Relaxed structures: Co2NiSi6

Films of Co2NiSi6 with (10-10) faces were cut to different thicknesses. Each has the bulk's composition, and bare surfaces. Indices refer to the conventional cell of the ordered crystal (P-3m1). On the cubic axes of the simpler crystal in which Co and Ni aren't told apart, (10-10) is of the type {211}. The in-plane lattice was held at the bulk's, and all atoms relaxed.

The (10-10) surface of Co2NiSi6 (P-3m1), 6.6 Å film, relaxed in PBE:
18
Lattice="3.8077 0 0 0 9.2744 0 0 0 18.4936" pbc="T T F"
Co 0 1.567 6.549
Si 0 3.835 6.633
Si 0 8.561 6.569
Si 1.904 7.066 7.496
Si 1.904 2.294 7.577
Ni 1.904 4.73 7.598
Si 0 0.784 8.68
Si 0 5.452 8.726
Co 0 7.728 8.726
Co 1.904 1.546 9.767
Si 1.904 3.822 9.768
Si 1.904 8.49 9.813
Ni 0 4.544 10.896
Si 0 6.98 10.916
Si 0 2.208 10.997
Si 1.904 0.713 11.925
Si 1.904 5.439 11.861
Co 1.904 7.707 11.944

The (10-10) surface of Co2NiSi6 (P-3m1), 9.9 Å film, relaxed in PBE:
27
Lattice="3.8077 0 0 0 9.2744 0 0 0 21.7898" pbc="T T F"
Co 0 1.588 6.546
Si 0 3.86 6.613
Si 0 8.593 6.551
Si 1.904 7.081 7.478
Si 1.904 2.301 7.582
Ni 1.904 4.735 7.584
Si 0 0.801 8.679
Si 0 5.47 8.691
Co 0 7.757 8.7
Si 1.904 3.856 9.749
Co 1.904 1.575 9.787
Si 1.904 8.507 9.813
Si 0 2.261 10.915
Ni 0 4.637 10.895
Si 0 7.013 10.875
Si 1.904 0.767 11.976
Si 1.904 5.418 12.041
Co 1.904 7.7 12.003
Co 0 1.517 13.089
Si 0 3.804 13.098
Si 0 8.473 13.111
Ni 1.904 4.54 14.206
Si 1.904 6.974 14.208
Si 1.904 2.193 14.312
Si 0 0.682 15.239
Si 0 5.414 15.177
Co 0 7.686 15.244

The (10-10) surface of Co2NiSi6 (P-3m1), 13.2 Å film, relaxed in PBE:
36
Lattice="3.8077 0 0 0 9.2744 0 0 0 25.0859" pbc="T T F"
Co 0 1.554 6.564
Si 0 3.825 6.617
Si 0 8.553 6.567
Si 1.904 7.064 7.492
Si 1.904 2.283 7.58
Ni 1.904 4.711 7.6
Si 0 0.773 8.688
Si 0 5.455 8.679
Co 0 7.731 8.735
Co 1.904 1.563 9.793
Si 1.904 3.847 9.763
Si 1.904 8.503 9.804
Si 0 2.268 10.887
Ni 0 4.631 10.89
Si 0 7.01 10.905
Si 1.904 0.762 11.986
Si 1.904 5.437 11.996
Co 1.904 7.718 12.009
Co 0 1.556 13.077
Si 0 3.837 13.09
Si 0 8.512 13.1
Si 1.904 2.265 14.181
Ni 1.904 4.644 14.196
Si 1.904 7.006 14.199
Si 0 0.772 15.282
Si 0 5.427 15.323
Co 0 7.711 15.293
Co 1.904 1.543 16.351
Si 1.904 3.819 16.407
Si 1.904 8.501 16.398
Ni 0 4.564 17.486
Si 0 6.991 17.506
Si 0 2.21 17.594
Si 1.904 0.722 18.519
Si 1.904 5.45 18.469
Co 1.904 7.72 18.522
